Relaxed structures: Mo2IrNi

In Mo2IrNi, every Ir atom was replaced by Ru, Rh or Pt. Each began in the structure of Mo2IrNi, and the atoms and the lattice relaxed within its symmetry.

Mo2IrNi (Pmmm), relaxed in LDA (VASP):
{"group": "Pmmm", "cell": {"a": 2.682, "b": 3.836, "c": 5.253}, "sites": [["Ir", "1h", 0.5, 0.5, 0.5], ["Mo", "2q", 0, 0, 0.244], ["Ni", "1f", 0.5, 0.5, 0]]}

Mo2IrNi (Pmmm), relaxed in TM (VASP):
{"group": "Pmmm", "cell": {"a": 2.702, "b": 3.871, "c": 5.298}, "sites": [["Ir", "1h", 0.5, 0.5, 0.5], ["Mo", "2q", 0, 0, 0.245], ["Ni", "1f", 0.5, 0.5, 0]]}

Mo2IrNi (Pmmm), relaxed in r2SCAN+rVV10 (VASP):
{"group": "Pmmm", "cell": {"a": 2.706, "b": 3.874, "c": 5.299}, "sites": [["Ir", "1h", 0.5, 0.5, 0.5], ["Mo", "2q", 0, 0, 0.2441], ["Ni", "1f", 0.5, 0.5, 0]]}

Mo2IrNi (Pmmm), relaxed in vdW-DF (SIESTA):
{"group": "Pmmm", "cell": {"a": 2.751, "b": 3.936, "c": 5.402}, "sites": [["Ir", "1h", 0.5, 0.5, 0.5], ["Mo", "2q", 0, 0, 0.2442], ["Ni", "1f", 0.5, 0.5, 0]]}

Mo2RuNi (Pmmm), relaxed in LDA (VASP):
{"group": "Pmmm", "cell": {"a": 2.702, "b": 3.748, "c": 5.271}, "sites": [["Mo", "2q", 0, 0, 0.2484], ["Ni", "1f", 0.5, 0.5, 0], ["Ru", "1h", 0.5, 0.5, 0.5]]}

Mo2RuNi (Pmmm), relaxed in TM (VASP):
{"group": "Pmmm", "cell": {"a": 2.731, "b": 3.785, "c": 5.33}, "sites": [["Mo", "2q", 0, 0, 0.2482], ["Ni", "1f", 0.5, 0.5, 0], ["Ru", "1h", 0.5, 0.5, 0.5]]}

Mo2RuNi (Pmmm), relaxed in r2SCAN+rVV10 (VASP):
{"group": "Pmmm", "cell": {"a": 2.733, "b": 3.781, "c": 5.325}, "sites": [["Mo", "2q", 0, 0, 0.2479], ["Ni", "1f", 0.5, 0.5, 0], ["Ru", "1h", 0.5, 0.5, 0.5]]}

Mo2RhNi (Pmmm), relaxed in TM (VASP):
{"group": "Pmmm", "cell": {"a": 2.687, "b": 3.856, "c": 5.303}, "sites": [["Mo", "2q", 0, 0, 0.2439], ["Ni", "1f", 0.5, 0.5, 0], ["Rh", "1h", 0.5, 0.5, 0.5]]}

Mo2PtNi (Pmmm), relaxed in LDA (VASP):
{"group": "Pmmm", "cell": {"a": 2.646, "b": 3.928, "c": 5.261}, "sites": [["Mo", "2q", 0, 0, 0.2354], ["Ni", "1f", 0.5, 0.5, 0], ["Pt", "1h", 0.5, 0.5, 0.5]]}

Mo2PtNi (Pmmm), relaxed in TM (VASP):
{"group": "Pmmm", "cell": {"a": 2.668, "b": 3.966, "c": 5.306}, "sites": [["Mo", "2q", 0, 0, 0.2362], ["Ni", "1f", 0.5, 0.5, 0], ["Pt", "1h", 0.5, 0.5, 0.5]]}

Mo2PtNi (Pmmm), relaxed in r2SCAN+rVV10 (VASP):
{"group": "Pmmm", "cell": {"a": 2.668, "b": 3.976, "c": 5.306}, "sites": [["Mo", "2q", 0, 0, 0.2351], ["Ni", "1f", 0.5, 0.5, 0], ["Pt", "1h", 0.5, 0.5, 0.5]]}

Mo2PtNi (Pmmm), relaxed in vdW-DF (SIESTA):
{"group": "Pmmm", "cell": {"a": 2.722, "b": 4.03, "c": 5.436}, "sites": [["Mo", "2q", 0, 0, 0.2335], ["Ni", "1f", 0.5, 0.5, 0], ["Pt", "1h", 0.5, 0.5, 0.5]]}
